Relaxed structures: TaSe2

In TaSe2, a fraction x of the Ta atoms was replaced by Nb. Every composition used one cell of 12 atoms with 4 of these sites, and the atoms and the lattice relaxed.

TaSe2 (R3m), relaxed in r2SCAN+D3(BJ) (VASP):
{"group": "R3m", "cell": {"a": 3.45, "c": 19.296}, "sites": [["Se", "3a", 0, 0, 0.5805], ["Se", "3a", 0, 0, 0.7527], ["Ta", "3a", 0, 0, 0]]}

TaSe2 (R3m), relaxed in rev-vdW-DF2 (VASP):
{"group": "R3m", "cell": {"a": 3.447, "c": 19.238}, "sites": [["Se", "3a", 0, 0, 0.5791], ["Se", "3a", 0, 0, 0.7541], ["Ta", "3a", 0, 0, 0]]}

Ta3NbSe8 (R3m), relaxed in rev-vdW-DF2 (VASP):
{"group": "R3m", "cell": {"a": 6.902, "c": 19.181}, "sites": [["Nb", "3a", 0, 0, 0.9999], ["Se", "3a", 0, 0, 0.2484], ["Se", "3a", 0, 0, 0.4185], ["Se", "9b", 0.1671, 0.3342, 0.5783], ["Se", "9b", 0.1672, 0.3344, 0.7553], ["Ta", "9b", 0.1721, 0.3442, 0.3333]]}

TaNb3Se8 (R3m), relaxed in r2SCAN+D3(BJ) (VASP):
{"group": "R3m", "cell": {"a": 6.923, "c": 19.139}, "sites": [["Nb", "9b", 0.0143, 0.5071, 0.4999], ["Se", "3a", 0, 0, 0.7434], ["Se", "3a", 0, 0, 0.9235], ["Se", "9b", 0.0006, 0.5003, 0.9188], ["Se", "9b", 0.0008, 0.5004, 0.748], ["Ta", "3a", 0, 0, 0.4999]]}

TaNb3Se8 (R3m), relaxed in rev-vdW-DF2 (VASP):
{"group": "R3m", "cell": {"a": 6.903, "c": 19.061}, "sites": [["Nb", "9b", 0.171, 0.342, 0.8334], ["Se", "3a", 0, 0, 0.0761], ["Se", "3a", 0, 0, 0.257], ["Se", "9b", 0.1668, 0.3335, 0.4124], ["Se", "9b", 0.1668, 0.3337, 0.5873], ["Ta", "3a", 0, 0, 0.5001]]}

NbSe2 (R3m), relaxed in rev-vdW-DF2 (VASP):
{"group": "R3m", "cell": {"a": 3.449, "c": 19.019}, "sites": [["Nb", "3a", 0, 0, 0.0001], ["Se", "3a", 0, 0, 0.578], ["Se", "3a", 0, 0, 0.7551]]}
